Computed properties of Cd5SeTe4 (Imm2)

This crystal was built from Zn5SeTe4 (Imm2; itself made from ZnTe by substitution) by replacing Zn by Cd.

Method
VASP relaxed the cell in r2SCAN, with PBE PAW potentials (Se, Cd, Te), a 450 eV cutoff, Gaussian smearing of 0.02 eV. That geometry also served for the hybrid HSE06@PBE (GPAW). A copy was also relaxed with PBEsol (VASP).

Computing times, on virtual CPUs of a shared server
Method | k-points | One run
r2SCAN (VASP) | 6×6×6 | not given
PBEsol (VASP) | 6×6×6 | not given
TPSS (VASP) | 6×6×6 | not given
HSE06@PBE (GPAW) | 4×4×4 | 41 min on 8 CPUs
One run is the wall time to compute the 10-atom cell from scratch, at fixed geometry with those k-points, plus any analysis of its bands, orbitals and charges, which differs between methods.

Spin-orbit coupling is left out of the properties listed below, though the crystal holds Te.

Structure
The crystal is orthorhombic, Imm2 (No. 44), with a = 4.582 Å, b = 22.909 Å, c = 6.459 Å. Its sites are Cd 2a (0, 0, 0.525), 4d (0, 0.4062, 0.494), 4d (0, 0.2006, 0.493); Se 2b (0, 1/2, 0.249); Te 4d (0, 0.0970, 0.252), 4d (0, 0.3029, 0.249).

Properties
Property | r2SCAN | HSE06@PBE | PBEsol
Band gap (eV) | 1.00 | 1.19 | 0.49
Formation energy (eV/atom) | −0.595 | n/a | −0.409
Volume per atom (Å³) | 33.89 | n/a | 32.93
Harmonic-mean electron mass (m_e) | 0.089 | n/a | 0.050
Harmonic-mean hole mass (m_e) | 0.22 | n/a | 0.14

In r2SCAN the gap is direct; the valence edge is mainly Te p; the conduction edge is mainly Cd s and Te s.

Experiment
The measured band gap is 1.418 eV (Aly et al., 2020; one of 2 reports; on samples of about this composition whose sites are disordered), while HSE06@PBE gives 1.19 eV.

Stability
At 0 K, the machine-learned potential PET-OMat-S finds no imaginary vibration in a supercell of 40 atoms.